Ba2Nd2Fe4O11 (Cmmm)

The starting structure is Materials Project mp-704634.

VASP relaxed the atoms and the lattice in PBE+U, with PBE PAW potentials (O, Fe_pv, Ba_sv_GW, Nd_3), a 520 eV cutoff, Gaussian smearing of 0.05 eV, U = 5.3 eV on Fe d and 3×3×6 k-points along the computed cell's own vectors. r2SCAN was run once at that geometry, with no U, from the same starting spins. The spins are collinear and spin–orbit coupling is left out, so no moment has an orbital part. An atom's moment is the part within a sphere round it, so the atoms' moments needn't add up to the cell's. In a test, such moments on V to Ni lay typically 0.2 to 0.4 μB from measured ordered moments. In a test, a search of spin orders like the one below ended with antiparallel spins for three in four known antiferromagnets, and with parallel ones for seven in eight ferromagnets.

Computing times, on virtual CPUs of a shared server
Method | k-points | Work | Runs | Total CPU time
PBE+U (VASP) | 3×3×6 | 1 cell of 19 atoms, relaxed | 6 | 93 min
r2SCAN (VASP) | 3×3×6 | 1 cell of 19 atoms, fixed geometry | 1 | 41 min
A total includes any relaxation, mostly from another method's geometry, and further runs for band edges, spin states, other properties or references, whose cells and meshes can differ.

The 4f electrons of Nd are frozen in the core, as in Nd³⁺, so no computed moment includes theirs. By Hund's rules the free ion has 3.27 μB, from spin and orbit together, and a crystal's field can lower that. The PBE+U formation energy is against the pure elements, each relaxed by the same method but with no U on Fe. It includes the fitted corrections of Wang et al. (2021) that the Materials Project uses: −0.687 eV for each O and −2.256 eV for each Fe. In a test on known compounds, such values lay typically 0.05 eV per atom from measured enthalpies, and over 0.18 in one case of ten. It doesn't show whether the crystal is stable against other compounds.

Net spin moment of the 19-atom cell, without the 4f electrons of Nd: PBE+U gives 0.00 μB, r2SCAN gives 0.00 μB
Formation energy: PBE+U gives −2.588 eV/atom
Volume: PBE+U gives 13.12 Å³ per atom

In PBE+U the state given has antiparallel spins that cancel, and a gap at the computed k-points. Its spins started with sizes of 5 μB on Fe. The crystal was first relaxed from a start with parallel spins, and two other patterns of signs were then tried at that geometry. The lower lay 140 meV per atom of Fe below the first state, so it was relaxed in its turn and is the one given. The first had parallel spins, with a net moment of 20.00 μB for this cell. An order that wasn't tried may lie lower. The relaxation kept the symmetry of the atoms and their starting spins. Any distortions of under 0.02 Å were then averaged out.

The crystal is orthorhombic, Cmmm (No. 65), with a = 8.040 Å, b = 15.722 Å, c = 3.945 Å. These and the sites are of the conventional cell, and the computed one has 19 atoms.

Element | Site | Position | Spin moment in PBE+U, without the 4f electrons of Nd (μB) | Spin moment in r2SCAN, without the 4f electrons of Nd (μB)
O | 8p | 0.2412, 0.1056, 0 | 0.03 | 0.03
O | 4j | 0, 0.0916, 1/2 | 0.16 | 0.21
O | 4j | 0, 0.3816, 1/2 | −0.16 | −0.20
O | 4i | 0, 0.2476, 0 | 0.06 | 0.08
O | 2b | 0, 1/2, 0 | −0.17 | −0.21
Fe | 4i | 0, 0.1250, 0 | 4.18 | 3.94
Fe | 4i | 0, 0.3757, 0 | −4.26 | −4.02
Ba | 4f | 1/4, 1/4, 1/2 | 0.00 | 0.00
Nd | 4h | 0.2706, 0, 1/2 | 0.00 | 0.00